Relaxed structures: MgPb3

Films of MgPb3 with (11-20) faces were cut to different thicknesses. Each has the bulk's composition, and bare surfaces. The in-plane lattice was held at the bulk's, and all atoms relaxed.

MgPb3 (P-6m2), relaxed in PBE (Quantum ESPRESSO):
{"group": "P-6m2", "cell": {"a": 3.526, "c": 11.043}, "sites": [["Mg", "1b", 0, 0, 0.5], ["Pb", "1a", 0, 0, 0], ["Pb", "2h", "1/3", "2/3", 0.2706]]}

MgPb3 (P-6m2), relaxed in optB88-vdW (SIESTA):
{"group": "P-6m2", "cell": {"a": 3.552, "c": 11.058}, "sites": [["Mg", "1b", 0, 0, 0.5], ["Pb", "1a", 0, 0, 0], ["Pb", "2h", "1/3", "2/3", 0.2723]]}

The (11-20) surface of MgPb3 (P-6m2), 3.5 Å film, relaxed in PBE (Quantum ESPRESSO):
8
Lattice="11.0432 0 0 0 6.1073 0 0 0 14.7613" pbc="T T F"
Pb 0 3.068 6.53
Pb 2.803 1.201 6.808
Pb 8.241 1.201 6.808
Mg 5.522 5.728 7.231
Mg 5.522 2.674 7.53
Pb 2.803 4.254 7.953
Pb 8.241 4.254 7.953
Pb 0 0.014 8.232

The (11-20) surface of MgPb3 (P-6m2), 3.5 Å film, relaxed in optB88-vdW (SIESTA):
8
Lattice="11.0588 0 0 0 6.1533 0 0 0 14.7613" pbc="T T F"
Pb 0 3.175 6.522
Pb 2.793 1.191 6.792
Pb 8.266 1.191 6.792
Mg 5.529 5.723 7.195
Mg 5.529 2.647 7.567
Pb 2.793 4.268 7.969
Pb 8.266 4.268 7.969
Pb 0 0.098 8.239

The (11-20) surface of MgPb3 (P-6m2), 5.3 Å film, relaxed in PBE (Quantum ESPRESSO):
12
Lattice="11.0432 0 0 0 6.1073 0 0 0 16.5226" pbc="T T F"
Pb 2.955 0.604 6.64
Pb 8.088 0.604 6.64
Mg 5.522 2.359 6.719
Pb 0 4.611 6.654
Pb 0 1.468 8.261
Pb 2.923 3.59 8.261
Pb 8.12 3.59 8.261
Mg 5.522 5.532 8.261
Mg 5.522 2.359 9.804
Pb 2.955 0.604 9.882
Pb 8.088 0.604 9.882
Pb 0 4.611 9.869

The (11-20) surface of MgPb3 (P-6m2), 5.3 Å film, relaxed in optB88-vdW (SIESTA):
12
Lattice="11.0588 0 0 0 6.1533 0 0 0 16.5226" pbc="T T F"
Pb 2.965 0.621 6.626
Pb 8.094 0.621 6.626
Pb 0 4.594 6.64
Mg 5.529 2.411 6.683
Pb 0 1.431 8.261
Pb 2.939 3.623 8.261
Pb 8.12 3.623 8.261
Mg 5.529 5.598 8.261
Mg 5.529 2.411 9.84
Pb 2.965 0.621 9.897
Pb 8.094 0.621 9.897
Pb 0 4.594 9.883

The (11-20) surface of MgPb3 (P-6m2), 7.0 Å film, relaxed in PBE (Quantum ESPRESSO):
16
Lattice="11.0432 0 0 0 6.1073 0 0 0 18.2839" pbc="T T F"
Pb 2.908 1.089 6.757
Pb 8.135 1.089 6.757
Pb 0 3.106 6.784
Mg 5.522 2.769 6.999
Mg 5.522 5.958 8.078
Pb 0 0.097 8.206
Pb 2.965 4.142 8.2
Pb 8.078 4.142 8.2
Pb 2.965 1.089 10.084
Pb 8.078 1.089 10.084
Pb 0 3.151 10.078
Mg 5.522 2.905 10.206
Mg 5.522 5.822 11.285
Pb 0 0.052 11.5
Pb 2.908 4.143 11.527
Pb 8.135 4.143 11.527

The (11-20) surface of MgPb3 (P-6m2), 7.0 Å film, relaxed in optB88-vdW (SIESTA):
16
Lattice="11.0588 0 0 0 6.1533 0 0 0 18.2839" pbc="T T F"
Pb 2.911 1.083 6.753
Pb 8.148 1.083 6.753
Pb 0 3.165 6.775
Mg 5.529 2.773 6.958
Mg 5.529 5.995 8.076
Pb 0 0.124 8.199
Pb 2.986 4.169 8.182
Pb 8.072 4.169 8.182
Pb 2.986 1.093 10.102
Pb 8.072 1.093 10.102
Pb 0 3.201 10.085
Mg 5.529 2.919 10.208
Mg 5.529 5.85 11.326
Pb 0 0.089 11.509
Pb 2.911 4.159 11.531
Pb 8.148 4.159 11.531
